Relaxed structures: Y2OsPt3Si4

Biaxial strain was applied to Y2OsPt3Si4 in the (001) plane. Positive strain is tensile. The atoms and the rest of the lattice relaxed, so that the only stress is the imposed one.

Y2OsPt3Si4 (P-4m2), -2.4% biaxial strain in the (001) plane, relaxed in r2SCAN:
{"group": "P-4m2", "cell": {"a": 4.028, "c": 10.187}, "sites": [["Os", "1a", 0, 0, 0], ["Pt", "1b", 0.5, 0.5, 0], ["Pt", "2g", 0, 0.5, 0.6319], ["Si", "1c", 0.5, 0.5, 0.5], ["Si", "1d", 0, 0, 0.5], ["Si", "2g", 0, 0.5, 0.8695], ["Y", "2g", 0, 0.5, 0.2488]]}

Y2OsPt3Si4 (P-4m2), -2.4% biaxial strain in the (001) plane, relaxed in PBEsol:
{"group": "P-4m2", "cell": {"a": 4.009, "c": 10.141}, "sites": [["Os", "1a", 0, 0, 0], ["Pt", "1b", 0.5, 0.5, 0], ["Pt", "2g", 0, 0.5, 0.6321], ["Si", "1c", 0.5, 0.5, 0.5], ["Si", "1d", 0, 0, 0.5], ["Si", "2g", 0, 0.5, 0.8686], ["Y", "2g", 0, 0.5, 0.2485]]}

Y2OsPt3Si4 (P-4m2), -2.4% biaxial strain in the (001) plane, relaxed in HSE06:
{"group": "P-4m2", "cell": {"a": 4.018, "c": 10.158}, "sites": [["Os", "1a", 0, 0, 0], ["Pt", "1b", 0.5, 0.5, 0], ["Pt", "2g", 0, 0.5, 0.6317], ["Si", "1c", 0.5, 0.5, 0.5], ["Si", "1d", 0, 0, 0.5], ["Si", "2g", 0, 0.5, 0.8698], ["Y", "2g", 0, 0.5, 0.2497]]}

Y2OsPt3Si4 (P-4m2), -1.2% biaxial strain in the (001) plane, relaxed in r2SCAN:
{"group": "P-4m2", "cell": {"a": 4.077, "c": 10.049}, "sites": [["Os", "1a", 0, 0, 0], ["Pt", "1b", 0.5, 0.5, 0], ["Pt", "2g", 0, 0.5, 0.6296], ["Si", "1c", 0.5, 0.5, 0.5], ["Si", "1d", 0, 0, 0.5], ["Si", "2g", 0, 0.5, 0.8697], ["Y", "2g", 0, 0.5, 0.251]]}

Y2OsPt3Si4 (P-4m2), -1.2% biaxial strain in the (001) plane, relaxed in PBEsol:
{"group": "P-4m2", "cell": {"a": 4.059, "c": 9.999}, "sites": [["Os", "1a", 0, 0, 0], ["Pt", "1b", 0.5, 0.5, 0], ["Pt", "2g", 0, 0.5, 0.6297], ["Si", "1c", 0.5, 0.5, 0.5], ["Si", "1d", 0, 0, 0.5], ["Si", "2g", 0, 0.5, 0.8689], ["Y", "2g", 0, 0.5, 0.2508]]}

Y2OsPt3Si4 (P-4m2), -1.2% biaxial strain in the (001) plane, relaxed in HSE06:
{"group": "P-4m2", "cell": {"a": 4.067, "c": 10.02}, "sites": [["Os", "1a", 0, 0, 0], ["Pt", "1b", 0.5, 0.5, 0], ["Pt", "2g", 0, 0.5, 0.6293], ["Si", "1c", 0.5, 0.5, 0.5], ["Si", "1d", 0, 0, 0.5], ["Si", "2g", 0, 0.5, 0.87], ["Y", "2g", 0, 0.5, 0.252]]}

Y2OsPt3Si4 (P-4m2), +1.2% biaxial strain in the (001) plane, relaxed in r2SCAN:
{"group": "P-4m2", "cell": {"a": 4.176, "c": 9.81}, "sites": [["Os", "1a", 0, 0, 0], ["Pt", "1b", 0.5, 0.5, 0], ["Pt", "2g", 0, 0.5, 0.6253], ["Si", "1c", 0.5, 0.5, 0.5], ["Si", "1d", 0, 0, 0.5], ["Si", "2g", 0, 0.5, 0.8702], ["Y", "2g", 0, 0.5, 0.2546]]}

Y2OsPt3Si4 (P-4m2), +1.2% biaxial strain in the (001) plane, relaxed in PBEsol:
{"group": "P-4m2", "cell": {"a": 4.157, "c": 9.757}, "sites": [["Os", "1a", 0, 0, 0], ["Pt", "1b", 0.5, 0.5, 0], ["Pt", "2g", 0, 0.5, 0.6254], ["Si", "1c", 0.5, 0.5, 0.5], ["Si", "1d", 0, 0, 0.5], ["Si", "2g", 0, 0.5, 0.8695], ["Y", "2g", 0, 0.5, 0.2545]]}

Y2OsPt3Si4 (P-4m2), +1.2% biaxial strain in the (001) plane, relaxed in HSE06:
{"group": "P-4m2", "cell": {"a": 4.166, "c": 9.787}, "sites": [["Os", "1a", 0, 0, 0], ["Pt", "1b", 0.5, 0.5, 0], ["Pt", "2g", 0, 0.5, 0.6251], ["Si", "1c", 0.5, 0.5, 0.5], ["Si", "1d", 0, 0, 0.5], ["Si", "2g", 0, 0.5, 0.8705], ["Y", "2g", 0, 0.5, 0.2556]]}

Y2OsPt3Si4 (P-4m2), +2.4% biaxial strain in the (001) plane, relaxed in r2SCAN:
{"group": "P-4m2", "cell": {"a": 4.226, "c": 9.705}, "sites": [["Os", "1a", 0, 0, 0], ["Pt", "1b", 0.5, 0.5, 0], ["Pt", "2g", 0, 0.5, 0.6234], ["Si", "1c", 0.5, 0.5, 0.5], ["Si", "1d", 0, 0, 0.5], ["Si", "2g", 0, 0.5, 0.8705], ["Y", "2g", 0, 0.5, 0.256]]}

Y2OsPt3Si4 (P-4m2), +2.4% biaxial strain in the (001) plane, relaxed in PBEsol:
{"group": "P-4m2", "cell": {"a": 4.207, "c": 9.65}, "sites": [["Os", "1a", 0, 0, 0], ["Pt", "1b", 0.5, 0.5, 0], ["Pt", "2g", 0, 0.5, 0.6234], ["Si", "1c", 0.5, 0.5, 0.5], ["Si", "1d", 0, 0, 0.5], ["Si", "2g", 0, 0.5, 0.8699], ["Y", "2g", 0, 0.5, 0.2559]]}

Y2OsPt3Si4 (P-4m2), +2.4% biaxial strain in the (001) plane, relaxed in HSE06:
{"group": "P-4m2", "cell": {"a": 4.216, "c": 9.684}, "sites": [["Os", "1a", 0, 0, 0], ["Pt", "1b", 0.5, 0.5, 0], ["Pt", "2g", 0, 0.5, 0.6232], ["Si", "1c", 0.5, 0.5, 0.5], ["Si", "1d", 0, 0, 0.5], ["Si", "2g", 0, 0.5, 0.8708], ["Y", "2g", 0, 0.5, 0.257]]}

Y2OsPt3Si4 (P-4m2), +2.4% biaxial strain in the (001) plane, other dimensions held, relaxed in r2SCAN:
{"group": "P-4m2", "cell": {"a": 4.226, "c": 9.924}, "sites": [["Os", "1a", 0, 0, 0], ["Pt", "1b", 0.5, 0.5, 0], ["Pt", "2g", 0, 0.5, 0.6245], ["Si", "1c", 0.5, 0.5, 0.5], ["Si", "1d", 0, 0, 0.5], ["Si", "2g", 0, 0.5, 0.8709], ["Y", "2g", 0, 0.5, 0.2549]]}

Y2OsPt3Si4 (P-4m2), +2.4% biaxial strain in the (001) plane, other dimensions held, relaxed in PBEsol:
{"group": "P-4m2", "cell": {"a": 4.207, "c": 9.873}, "sites": [["Os", "1a", 0, 0, 0], ["Pt", "1b", 0.5, 0.5, 0], ["Pt", "2g", 0, 0.5, 0.6247], ["Si", "1c", 0.5, 0.5, 0.5], ["Si", "1d", 0, 0, 0.5], ["Si", "2g", 0, 0.5, 0.8702], ["Y", "2g", 0, 0.5, 0.2547]]}

Y2OsPt3Si4 (P-4m2), +2.4% biaxial strain in the (001) plane, other dimensions held, relaxed in HSE06:
{"group": "P-4m2", "cell": {"a": 4.216, "c": 9.897}, "sites": [["Os", "1a", 0, 0, 0], ["Pt", "1b", 0.5, 0.5, 0], ["Pt", "2g", 0, 0.5, 0.6242], ["Si", "1c", 0.5, 0.5, 0.5], ["Si", "1d", 0, 0, 0.5], ["Si", "2g", 0, 0.5, 0.8712], ["Y", "2g", 0, 0.5, 0.256]]}
